Relaxed structures: CrGe2Se3

In CrGe2Se3, a fraction x of the Se atoms was replaced by S. Every composition used one cell of 6 atoms with 3 of these sites, and the atoms and the lattice relaxed.

CrGe2Se3 (Immm), spin-polarized, unstable to distortion according to a learned potential, relaxed in r2SCAN (VASP):
{"group": "Immm", "cell": {"a": 3.902, "b": 5.53, "c": 11.696}, "sites": [["Cr", "2a", 0, 0, 0], ["Ge", "4i", 0, 0, 0.3338], ["Se", "2d", 0, 0.5, 0], ["Se", "4j", 0, 0.5, 0.344]]}

CrGe2Se3 (Immm), spin-polarized, unstable to distortion according to a learned potential, relaxed in LDA (CP2K):
{"group": "Immm", "cell": {"a": 3.818, "b": 5.411, "c": 11.471}, "sites": [["Cr", "2a", 0, 0, 0], ["Ge", "4i", 0, 0, 0.3321], ["Se", "2d", 0, 0.5, 0], ["Se", "4j", 0, 0.5, 0.3466]]}

CrGe2Se2S (Immm), spin-polarized, unstable to distortion according to a learned potential, relaxed in PBEsol (VASP):
{"group": "Immm", "cell": {"a": 3.784, "b": 5.417, "c": 11.397}, "sites": [["Cr", "2a", 0, 0, 0], ["Ge", "4i", 0, 0, 0.3409], ["S", "2d", 0, 0.5, 0], ["Se", "4j", 0, 0.5, 0.3446]]}

CrGe2Se2S (Immm), spin-polarized, unstable to distortion according to a learned potential, relaxed in LDA (CP2K):
{"group": "Immm", "cell": {"a": 3.75, "b": 5.357, "c": 11.323}, "sites": [["Cr", "2a", 0, 0, 0], ["Ge", "4i", 0, 0, 0.3399], ["S", "2d", 0, 0.5, 0], ["Se", "4j", 0, 0.5, 0.3448]]}

CrGe2SeS2 (Immm), spin-polarized, unstable to distortion according to a learned potential, relaxed in PBEsol (VASP):
{"group": "Immm", "cell": {"a": 3.741, "b": 5.296, "c": 11.21}, "sites": [["Cr", "2a", 0, 0, 0], ["Ge", "4i", 0, 0, 0.3254], ["S", "4j", 0, 0.5, 0.3502], ["Se", "2d", 0, 0.5, 0]]}

CrGe2SeS2 (Immm), spin-polarized, unstable to distortion according to a learned potential, relaxed in LDA (CP2K):
{"group": "Immm", "cell": {"a": 3.701, "b": 5.247, "c": 11.135}, "sites": [["Cr", "2a", 0, 0, 0], ["Ge", "4i", 0, 0, 0.3254], ["S", "4j", 0, 0.5, 0.351], ["Se", "2d", 0, 0.5, 0]]}

CrGe2S3 (Immm), spin-polarized, unstable to distortion according to a learned potential, relaxed in LDA (CP2K):
{"group": "Immm", "cell": {"a": 3.629, "b": 5.172, "c": 11.0}, "sites": [["Cr", "2a", 0, 0, 0], ["Ge", "4i", 0, 0, 0.333], ["S", "2d", 0, 0.5, 0], ["S", "4j", 0, 0.5, 0.3491]]}
